Crystal record: LaTiAsO6 (P312)

This crystal was derived from LaTiSbO6 (P312) by replacing Sb by As.

How was it computed?
PBE: plane-wave DFT (VASP), gave the structure
PBEsol+U: local-orbital DFT (SIESTA; U = 3 eV on Ti 3d), at the PBE geometry
SevenNet-l3i5: machine-learned potential, relaxed for itself
r2SCAN: meta-GGA DFT (VASP), at the PBE geometry

Computing times, on virtual CPUs of a shared server
Method | k-points | One run
PBE (VASP) | 6×6×5 | not given
PBEsol+U (SIESTA) | 6×6×5 | 82 s on 4 CPUs
r2SCAN (VASP) | 6×6×5 | not given
SevenNet-l3i5 | n/a | under 1 s on 1 CPU
One run is the wall time to compute the 9-atom cell from scratch, at fixed geometry with those k-points, plus any analysis of its bands, orbitals and charges, which differs between methods.

Where are the atoms?
The crystal is trigonal (P312). Its primitive cell in extended XYZ format, in Å:
9
Lattice="5.0973 0 0 -2.5486 4.4144 0 0 0 5.1935" pbc="T T T"
O 1.526 2.78 3.662
O -0.904 1.703 3.662
O -0.622 4.346 3.662
O 0.904 1.703 1.532
O -1.526 2.78 1.532
O 0.622 4.346 1.532
Ti 2.549 1.471 2.597
As 0 2.943 2.597
La 0 0 0

La has 6 O at 2.46 Å; Ti has 6 O at 1.97 Å; As has 6 O at 1.87 Å.

What does the calculation predict?
Band gap (eV): PBE gives 2.57, PBEsol+U gives 2.74, r2SCAN gives 3.03
Formation energy (eV/atom): PBE gives −2.561, SevenNet-l3i5 gives −2.538
Volume per atom (Å³): PBE gives 12.98, SevenNet-l3i5 gives 12.94
Mean static permittivity: PBE gives 23.9
Bulk modulus (GPa): SevenNet-l3i5 gives 136
Harmonic-mean electron mass (m_e): PBEsol+U gives 0.749
Long-wavelength refractive index: PBE gives 2.17

In PBE the gap is indirect; the valence edge is mainly O p; the conduction edge is mainly Ti d.

What is known of its stability?
At 0 K, PBE finds no imaginary vibration at the zone centre.